Relaxed structures: Ga5As4Sb

One point defect at a time was put into Ga5As4Sb: Sb-on-Ga antisite (site 2 of 3); Ga-on-As antisite (site 2 of 2); Cu interstitial. The perfect cell has 30 atoms. Its lattice was held, and the atoms relaxed.

A neutral Sb-on-Ga antisite (site 2 of 3) in Ga5As4Sb (I-4m2), 30-atom cell, relaxed in r2SCAN:
{"group": "F222", "cell": {"a": 5.769, "b": 17.306, "c": 28.742}, "sites": [["As", "8h", 0.25, 0.25, 0.1479], ["As", "8h", 0.25, 0.25, 0.5488], ["As", "16k", 0.2227, 0.0925, 0.4457], ["As", "16k", 0.2456, 0.0836, 0.8533], ["Ga", "8f", 0, 0.1704, 0.5], ["Ga", "8g", 0, 0, 0.1947], ["Ga", "8g", 0, 0, 0.3995], ["Ga", "16k", 0.0002, 0.1657, 0.695], ["Ga", "16k", 0.0003, 0.1693, 0.9011], ["Sb", "4a", 0, 0, 0], ["Sb", "4d", 0.25, 0.25, 0.75], ["Sb", "8i", 0.25, 0.0822, 0.25]]}

A neutral Sb-on-Ga antisite (site 2 of 3) in Ga5As4Sb (I-4m2), 30-atom cell, relaxed in PBEsol:
{"group": "F222", "cell": {"a": 5.761, "b": 17.283, "c": 28.659}, "sites": [["As", "8h", 0.25, 0.25, 0.1477], ["As", "8h", 0.25, 0.25, 0.5488], ["As", "16k", 0.2239, 0.0923, 0.446], ["As", "16k", 0.2462, 0.0836, 0.8534], ["Ga", "8f", 0, 0.1704, 0.5], ["Ga", "8g", 0, 0, 0.1945], ["Ga", "8g", 0, 0, 0.3997], ["Ga", "16k", 0, 0.1657, 0.3051], ["Ga", "16k", 0.0013, 0.1693, 0.9012], ["Sb", "4a", 0, 0, 0], ["Sb", "4d", 0.25, 0.25, 0.75], ["Sb", "8i", 0.25, 0.0821, 0.25]]}

A neutral Ga-on-As antisite (site 2 of 2) in Ga5As4Sb (I-4m2), 30-atom cell, relaxed in r2SCAN:
30
Lattice="4.079 4.079 0 4.079 -8.158 0 -2.0395 -2.0395 -14.3712" pbc="T T T"
Ga 2.04 -6.119 -14.365
As 2.044 -8.162 -12.979
As 2.035 -4.075 -12.979
As 2.04 0 -12.984
Ga -0.007 -4.075 -11.596
Ga 4.079 -4.079 -11.599
Ga 0.007 -0.004 -11.596
As 4.09 -6.119 -10.194
As 0 -2.04 -10.192
As 4.068 -2.039 -10.194
Ga 2.04 -6.119 -8.832
Ga 2.031 -2.045 -8.795
Ga 2.048 2.045 -8.795
Sb 2.011 -4.097 -7.177
Sb 6.147 -4.061 -7.177
Sb 2.04 0 -7.163
Ga 4.079 -4.079 -5.584
Ga 0.007 0.007 -5.508
Ga 4.072 -0.007 -5.508
As 4.07 -6.092 -4.186
As 4.088 -2.066 -4.186
Ga 4.079 2.04 -4.201
Ga 2.027 -2.04 -2.809
Ga 6.119 -2.04 -2.774
Ga 2.052 2.04 -2.809
As 2.046 -4.076 -1.393
As 6.112 -4.082 -1.393
As 2.04 0 -1.397
Ga 4.081 0.003 -0.01
Ga 4.077 4.076 -0.01

A neutral Ga-on-As antisite (site 2 of 2) in Ga5As4Sb (I-4m2), 30-atom cell, relaxed in PBEsol:
30
Lattice="4.0737 4.0737 0 4.0737 -8.1473 0 -2.0368 -2.0368 -14.3294" pbc="T T T"
Ga 2.037 -6.11 -14.323
As 2.043 -8.152 -12.942
As 2.031 -4.069 -12.942
As 2.037 0 -12.948
Ga -0.008 -4.068 -11.561
Ga 4.074 -4.074 -11.565
Ga 0.008 -0.006 -11.561
As 4.086 -6.112 -10.164
As 0 -2.037 -10.158
As 4.061 -2.036 -10.164
Ga 2.037 -6.11 -8.809
Ga 2.029 -2.043 -8.766
Ga 2.045 2.043 -8.766
Sb 2.004 -4.094 -7.154
Sb 6.144 -4.053 -7.154
Sb 2.037 0 -7.138
Ga 4.074 -4.074 -5.572
Ga 0.008 0.005 -5.488
Ga 4.066 -0.005 -5.488
As 4.066 -6.083 -4.175
As 4.082 -2.064 -4.175
Ga 4.074 2.037 -4.185
Ga 2.023 -2.037 -2.804
Ga 6.11 -2.037 -2.767
Ga 2.05 2.037 -2.804
As 2.045 -4.068 -1.392
As 6.103 -4.079 -1.392
As 2.037 0 -1.397
Ga 4.076 0.003 -0.012
Ga 4.072 4.071 -0.012

A neutral Cu interstitial in Ga5As4Sb (I-4m2), 30-atom cell, relaxed in r2SCAN:
{"group": "F222", "cell": {"a": 5.769, "b": 17.306, "c": 28.742}, "sites": [["As", "8g", 0, 0, 0.2016], ["As", "8g", 0, 0, 0.3948], ["As", "16k", 0.0006, 0.1665, 0.702], ["As", "16k", 0.0029, 0.1678, 0.1058], ["Cu", "4b", 0, 0, 0.5], ["Ga", "4c", 0.25, 0.25, 0.25], ["Ga", "8h", 0.25, 0.25, 0.0569], ["Ga", "8h", 0.25, 0.25, 0.6542], ["Ga", "8i", 0.25, 0.0829, 0.75], ["Ga", "16k", 0.2475, 0.0851, 0.9426], ["Ga", "16k", 0.2492, 0.0836, 0.3461], ["Sb", "4a", 0, 0, 0], ["Sb", "8f", 0, 0.1677, 0.5]]}

A neutral Cu interstitial in Ga5As4Sb (I-4m2), 30-atom cell, relaxed in PBEsol:
{"group": "F222", "cell": {"a": 5.761, "b": 17.283, "c": 28.659}, "sites": [["As", "8g", 0, 0, 0.2015], ["As", "8g", 0, 0, 0.395], ["As", "16k", 0.0005, 0.1664, 0.702], ["As", "16k", 0.0031, 0.1679, 0.1058], ["Cu", "4b", 0, 0, 0.5], ["Ga", "4c", 0.25, 0.25, 0.25], ["Ga", "8h", 0.25, 0.25, 0.0568], ["Ga", "8h", 0.25, 0.25, 0.6542], ["Ga", "8i", 0.25, 0.0828, 0.75], ["Ga", "16k", 0.2469, 0.0851, 0.9426], ["Ga", "16k", 0.249, 0.0835, 0.3461], ["Sb", "4a", 0, 0, 0], ["Sb", "8f", 0, 0.1673, 0.5]]}
